Monoclinic FeCoPdNi from first principles

FeCoPdNi was derived from FeCoPtNi (P2/m; itself made from NiFe by substitution) by replacing Pt by Pd.

PBEsol: plane-wave DFT (Quantum ESPRESSO), gave the structure
SevenNet-l3i5: machine-learned potential, relaxed for itself
r2SCAN: meta-GGA DFT (VASP), at the PBEsol geometry

Computing times, on virtual CPUs of a shared Intel Xeon server
Method | k-points | One run
PBEsol (Quantum ESPRESSO) | 10×15×10 | 2.5 min on 16 CPUs
r2SCAN (VASP) | 10×15×10 | not given
SevenNet-l3i5 | n/a | 1.2 s on 1 CPU
One run is the wall time to compute the 4-atom cell from scratch, at fixed geometry with those k-points, plus any analysis of its bands, orbitals and charges, which differs between methods.

The Fermi velocity is from interpolated bands, which at times puts it 10 to 20% too low. The density of states is a broadened average over interpolated bands, and can be 20% or more from the value at the Fermi level itself. Bulk FeCoPdNi was computed with parallel spins. At its relaxed geometry under PBEsol, one antiparallel start ends about 135 meV per magnetic atom higher, and no other order was tried.

Property | PBEsol | SevenNet-l3i5 | r2SCAN
Formation energy (eV/atom) | 0.040 | 0.044 | n/a
Spin moment per atom (μB) | 1.39 | n/a | 1.45
Volume per atom (Å³) | 11.85 | 12.34 | n/a
Bulk modulus (GPa) | n/a | 194 | n/a
Density of states at E_F (states/eV per atom) | 0.92 | n/a | 0.69
Mean Fermi velocity (10⁵ m/s) | 3.2 | n/a | 3.9

It has no band gap in PBEsol.

A sample of this composition has been made, with a cell that fits Fm-3m (Kitagawa, 2022).

At 0 K, SevenNet-l3i5 finds it unstable, with imaginary vibration at the zone centre (down to 65i cm⁻¹). In PBEsol it is unstable against its elements.

The crystal is monoclinic (P2/m). Its primitive cell in POSCAR format:
FeCoPdNi
1.0
0 -1.3292 4.132
2.6072 0 0
0 4.4007 -0.0026
Fe Co Ni Pd
1 1 1 1
Direct
0.5 0 0.5
0 0.5 0.5
0.5 0.5 0
0 0 0